Relaxed structures: HfCuZn

In HfCuZn, one Cu atom in 9 (next to 6 Hf and 3 Zn) was replaced by Pd or Cd. All runs used one cell of 27 atoms, in which the atoms and the lattice relaxed.

HfCuZn (P31m), relaxed in BEEF-vdW (VASP):
{"group": "P31m", "cell": {"a": 6.852, "c": 3.584}, "sites": [["Cu", "1a", 0, 0, 0], ["Cu", "2b", "1/3", "2/3", 0.5004], ["Hf", "3c", 0, 0.5909, 0.0001], ["Zn", "3c", 0, 0.2579, 0.4997]]}

HfCuZn (P31m), relaxed in r2SCAN+SOC (our DFT code):
{"group": "P31m", "cell": {"a": 6.75, "c": 3.554}, "sites": [["Cu", "1a", 0, 0, 0.9999], ["Cu", "2b", "1/3", "2/3", 0.5], ["Hf", "3c", 0, 0.4106, 0], ["Zn", "3c", 0, 0.745, 0.5]]}

HfCuZn (started in P31m), relaxed in HSE06 (our DFT code):
{"group": "P-62m", "cell": {"a": 6.81, "c": 3.591}, "sites": [["Cu", "1a", 0, 0, 0], ["Cu", "2d", "1/3", "2/3", 0.5], ["Hf", "3f", 0, 0.5877, 0], ["Zn", "3g", 0, 0.2548, 0.5]]}

Pd substituting for Cu (next to 6 Hf and 3 Zn) in HfCuZn (P31m), 1 in 9, relaxed in r2SCAN (our DFT code):
{"group": "R3", "cell": {"a": 11.784, "c": 10.62}, "sites": [["Cu", "3a", 0, 0, 0.168], ["Cu", "3a", 0, 0, 0.8318], ["Cu", "9b", 0.0002, 0.3352, 0.5001], ["Cu", "9b", 0.0018, 0.6677, 0.6666], ["Hf", "9b", 0.0593, 0.1949, 0.9999], ["Hf", "9b", 0.0608, 0.1987, 0.3344], ["Hf", "9b", 0.0613, 0.1992, 0.6658], ["Pd", "3a", 0, 0, 0.5003], ["Zn", "9b", 0.167, 0.7558, 0.1664], ["Zn", "9b", 0.1705, 0.751, 0.8346], ["Zn", "9b", 0.1716, 0.7512, 0.4989]]}

Pd substituting for Cu (next to 6 Hf and 3 Zn) in HfCuZn (P31m), 1 in 9, relaxed in PBEsol (our DFT code):
{"group": "R3", "cell": {"a": 11.729, "c": 10.543}, "sites": [["Cu", "3a", 0, 0, 0.4982], ["Cu", "3a", 0, 0, 0.8347], ["Cu", "9b", 0.0002, 0.3353, 0.1667], ["Cu", "9b", 0.0019, 0.6676, 0.3333], ["Hf", "9b", 0.06, 0.1951, 0.6665], ["Hf", "9b", 0.0618, 0.199, 0.0012], ["Hf", "9b", 0.0624, 0.1998, 0.3323], ["Pd", "3a", 0, 0, 0.1672], ["Zn", "9b", 0.1681, 0.7563, 0.8332], ["Zn", "9b", 0.1715, 0.7515, 0.5014], ["Zn", "9b", 0.1725, 0.7517, 0.1653]]}

Pd substituting for Cu (next to 6 Hf and 3 Zn) in HfCuZn (P31m), 1 in 9, relaxed in BEEF-vdW (VASP):
{"group": "R3", "cell": {"a": 11.979, "c": 10.664}, "sites": [["Cu", "3a", 0, 0, 0.1677], ["Cu", "3a", 0, 0, 0.8321], ["Cu", "9b", 0.0003, 0.3351, 0.5], ["Cu", "9b", 0.0019, 0.6679, 0.6666], ["Hf", "9b", 0.0605, 0.1954, 0], ["Hf", "9b", 0.0624, 0.1993, 0.3345], ["Hf", "9b", 0.0625, 0.1998, 0.6655], ["Pd", "3a", 0, 0, 0.5004], ["Zn", "9b", 0.1695, 0.7569, 0.166], ["Zn", "9b", 0.1728, 0.7524, 0.8351], ["Zn", "9b", 0.1738, 0.7522, 0.4989]]}

Pd substituting for Cu (next to 6 Hf and 3 Zn) in HfCuZn (P31m), 1 in 9, relaxed in r2SCAN+SOC (our DFT code):
{"group": "R3", "cell": {"a": 11.788, "c": 10.597}, "sites": [["Cu", "3a", 0, 0, 0.1678], ["Cu", "3a", 0, 0, 0.8317], ["Cu", "9b", 0.0002, 0.3352, 0.5001], ["Cu", "9b", 0.0017, 0.6676, 0.6666], ["Hf", "9b", 0.0594, 0.195, 0.9998], ["Hf", "9b", 0.0609, 0.1986, 0.3344], ["Hf", "9b", 0.0616, 0.1994, 0.6659], ["Pd", "3a", 0, 0, 0.5006], ["Zn", "9b", 0.1673, 0.7559, 0.1666], ["Zn", "9b", 0.1707, 0.7511, 0.8345], ["Zn", "9b", 0.1718, 0.7514, 0.4988]]}

Pd substituting for Cu (next to 6 Hf and 3 Zn) in HfCuZn (P31m), 1 in 9, relaxed in HSE06 (our DFT code):
{"group": "R3", "cell": {"a": 11.904, "c": 10.673}, "sites": [["Cu", "3a", 0, 0, 0.1652], ["Cu", "3a", 0, 0, 0.8341], ["Cu", "9b", 0.0002, 0.3352, 0.5], ["Cu", "9b", 0.0012, 0.6676, 0.6666], ["Hf", "9b", 0.0587, 0.1955, 0.9999], ["Hf", "9b", 0.0594, 0.1968, 0.335], ["Hf", "9b", 0.0597, 0.1975, 0.6653], ["Pd", "3a", 0, 0, 0.5005], ["Zn", "9b", 0.1677, 0.7559, 0.1667], ["Zn", "9b", 0.1706, 0.7512, 0.834], ["Zn", "9b", 0.1718, 0.7514, 0.4993]]}

Cd substituting for Cu (next to 6 Hf and 3 Zn) in HfCuZn (P31m), 1 in 9, relaxed in r2SCAN (our DFT code):
{"group": "R3", "cell": {"a": 11.719, "c": 10.878}, "sites": [["Cd", "3a", 0, 0, 0.5056], ["Cu", "3a", 0, 0, 0.1685], ["Cu", "3a", 0, 0, 0.8256], ["Cu", "9b", 0, 0.3319, 0.5005], ["Cu", "9b", 0.0008, 0.6657, 0.6665], ["Hf", "9b", 0.0581, 0.1933, 0.9982], ["Hf", "9b", 0.0597, 0.2018, 0.3273], ["Hf", "9b", 0.0631, 0.2076, 0.6751], ["Zn", "9b", 0.1651, 0.754, 0.1667], ["Zn", "9b", 0.1685, 0.751, 0.4991], ["Zn", "9b", 0.1695, 0.7489, 0.8335]]}

Cd substituting for Cu (next to 6 Hf and 3 Zn) in HfCuZn (P31m), 1 in 9, relaxed in PBEsol (our DFT code):
{"group": "R3", "cell": {"a": 11.675, "c": 10.771}, "sites": [["Cd", "3a", 0, 0, 0.1725], ["Cu", "3a", 0, 0, 0.4908], ["Cu", "3a", 0, 0, 0.8366], ["Cu", "9b", 0, 0.3322, 0.1672], ["Cu", "9b", 0.0011, 0.6691, 0.6665], ["Hf", "9b", 0.0586, 0.1929, 0.6649], ["Hf", "9b", 0.0609, 0.2026, 0.9945], ["Hf", "9b", 0.0647, 0.2087, 0.3411], ["Zn", "9b", 0.1662, 0.7546, 0.8335], ["Zn", "9b", 0.1697, 0.7513, 0.165], ["Zn", "9b", 0.1708, 0.7496, 0.5008]]}

Cd substituting for Cu (next to 6 Hf and 3 Zn) in HfCuZn (P31m), 1 in 9, relaxed in BEEF-vdW (VASP):
{"group": "R3", "cell": {"a": 11.929, "c": 10.91}, "sites": [["Cd", "3a", 0, 0, 0.5062], ["Cu", "3a", 0, 0, 0.1708], ["Cu", "3a", 0, 0, 0.823], ["Cu", "9b", 0.0001, 0.3323, 0.5006], ["Cu", "9b", 0.0008, 0.6693, 0.9997], ["Hf", "9b", 0.0584, 0.1925, 0.9982], ["Hf", "9b", 0.0617, 0.2035, 0.3279], ["Hf", "9b", 0.0652, 0.2099, 0.6744], ["Zn", "9b", 0.1673, 0.7553, 0.1665], ["Zn", "9b", 0.171, 0.7515, 0.4979], ["Zn", "9b", 0.172, 0.7501, 0.8346]]}

Cd substituting for Cu (next to 6 Hf and 3 Zn) in HfCuZn (P31m), 1 in 9, relaxed in r2SCAN+SOC (our DFT code):
{"group": "R3", "cell": {"a": 11.723, "c": 10.852}, "sites": [["Cd", "3a", 0, 0, 0.5055], ["Cu", "3a", 0, 0, 0.1687], ["Cu", "3a", 0, 0, 0.8255], ["Cu", "9b", 0, 0.332, 0.5005], ["Cu", "9b", 0.0009, 0.6657, 0.6665], ["Hf", "9b", 0.0581, 0.1932, 0.9983], ["Hf", "9b", 0.0598, 0.202, 0.3274], ["Hf", "9b", 0.0632, 0.2076, 0.6749], ["Zn", "9b", 0.1653, 0.7541, 0.1667], ["Zn", "9b", 0.1687, 0.751, 0.499], ["Zn", "9b", 0.1697, 0.749, 0.8336]]}

Cd substituting for Cu (next to 6 Hf and 3 Zn) in HfCuZn (P31m), 1 in 9, relaxed in HSE06 (our DFT code):
{"group": "R3", "cell": {"a": 11.779, "c": 11.059}, "sites": [["Cd", "3a", 0, 0, 0.1673], ["Cu", "3a", 0, 0, 0.5086], ["Cu", "3a", 0, 0, 0.824], ["Cu", "9b", 0.0011, 0.3303, 0.1667], ["Cu", "9b", 0.0027, 0.6683, 0], ["Hf", "9b", 0.0572, 0.2002, 0.3447], ["Hf", "9b", 0.0581, 0.2006, 0.9894], ["Hf", "9b", 0.0595, 0.1984, 0.6661], ["Zn", "9b", 0.1658, 0.7527, 0.8315], ["Zn", "9b", 0.1674, 0.7515, 0.1699], ["Zn", "9b", 0.1678, 0.7493, 0.4984]]}
